Relaxed structures: Co3Ni2Cu3Al8

Hydrostatic pressure was applied to Co3Ni2Cu3Al8. The atoms and the lattice relaxed at each pressure.

Co3Ni2Cu3Al8 (Pmm2), at 5 GPa, spin-polarized, relaxed in PBEsol (VASP):
{"group": "Pmm2", "cell": {"a": 2.84, "b": 5.716, "c": 11.461}, "sites": [["Al", "2g", 0, 0.2475, 0.1293], ["Al", "2g", 0, 0.2515, 0.8845], ["Al", "2g", 0, 0.2567, 0.618], ["Al", "2g", 0, 0.2584, 0.3682], ["Co", "1c", 0.5, 0, 0.2514], ["Co", "1d", 0.5, 0.5, 0.2474], ["Co", "1d", 0.5, 0.5, 0.4961], ["Cu", "1c", 0.5, 0, 0.4936], ["Cu", "1c", 0.5, 0, 0.7507], ["Cu", "1d", 0.5, 0.5, 0.7514], ["Ni", "1c", 0.5, 0, 0.0028], ["Ni", "1d", 0.5, 0.5, 0.0065]]}

Co3Ni2Cu3Al8 (Pmm2), at 10 GPa, spin-polarized, relaxed in PBEsol (VASP):
{"group": "Pmm2", "cell": {"a": 2.818, "b": 5.667, "c": 11.352}, "sites": [["Al", "2g", 0, 0.2476, 0.1291], ["Al", "2g", 0, 0.2513, 0.8839], ["Al", "2g", 0, 0.2565, 0.6184], ["Al", "2g", 0, 0.258, 0.3686], ["Co", "1c", 0.5, 0, 0.2513], ["Co", "1d", 0.5, 0.5, 0.2475], ["Co", "1d", 0.5, 0.5, 0.4963], ["Cu", "1c", 0.5, 0, 0.4941], ["Cu", "1c", 0.5, 0, 0.7507], ["Cu", "1d", 0.5, 0.5, 0.7514], ["Ni", "1c", 0.5, 0, 0.0027], ["Ni", "1d", 0.5, 0.5, 0.0062]]}

Co3Ni2Cu3Al8 (Pmm2), at 20 GPa, spin-polarized, relaxed in PBEsol (VASP):
{"group": "Pmm2", "cell": {"a": 2.78, "b": 5.581, "c": 11.173}, "sites": [["Al", "2g", 0, 0.2477, 0.1286], ["Al", "2g", 0, 0.2512, 0.8831], ["Al", "2g", 0, 0.256, 0.6191], ["Al", "2g", 0, 0.2573, 0.3692], ["Co", "1c", 0.5, 0, 0.2512], ["Co", "1d", 0.5, 0.5, 0.2477], ["Co", "1d", 0.5, 0.5, 0.4965], ["Cu", "1c", 0.5, 0, 0.4948], ["Cu", "1c", 0.5, 0, 0.7505], ["Cu", "1d", 0.5, 0.5, 0.7513], ["Ni", "1c", 0.5, 0, 0.0024], ["Ni", "1d", 0.5, 0.5, 0.0056]]}
